Relaxed structures: InGa2N3

In InGa2N3, one N atom in 12 (next to 1 Ga and 3 In) was replaced by O or As. All runs used one cell of 24 atoms, in which the atoms and the lattice relaxed.

O substituting for N (next to 1 Ga and 3 In) in InGa2N3 (P3m1), 1 in 12, relaxed in LDA (VASP):
{"group": "P3m1", "cell": {"a": 6.51, "c": 8.144}, "sites": [["Ga", "1a", 0, 0, 0.3109], ["Ga", "1c", "2/3", "1/3", 0.0133], ["Ga", "3d", 0.1675, 0.3351, 0.0102], ["Ga", "3d", 0.5006, 0.0011, 0.3266], ["In", "1b", "1/3", "2/3", 0.6711], ["In", "3d", 0.3331, 0.1666, 0.6728], ["N", "1b", "1/3", "2/3", 0.9356], ["N", "1c", "2/3", "1/3", 0.2508], ["N", "3d", 0.1674, 0.3347, 0.2491], ["N", "3d", 0.3335, 0.1668, 0.9374], ["N", "3d", 0.5005, 0.0011, 0.5615], ["O", "1a", 0, 0, 0.5455]]}

As substituting for N (next to 1 Ga and 3 In) in InGa2N3 (P3m1), 1 in 12, relaxed in LDA (VASP):
{"group": "P3m1", "cell": {"a": 6.626, "c": 8.289}, "sites": [["As", "1a", 0, 0, 0.5512], ["Ga", "1a", 0, 0, 0.2785], ["Ga", "1c", "2/3", "1/3", 0.026], ["Ga", "3d", 0.171, 0.342, 0.0061], ["Ga", "3d", 0.5008, 0.0016, 0.3287], ["In", "1b", "1/3", "2/3", 0.659], ["In", "3d", 0.3631, 0.1816, 0.6875], ["N", "1b", "1/3", "2/3", 0.9227], ["N", "1c", "2/3", "1/3", 0.2575], ["N", "3d", 0.1712, 0.3424, 0.2395], ["N", "3d", 0.3398, 0.1699, 0.9458], ["N", "3d", 0.5005, 0.001, 0.5608]]}
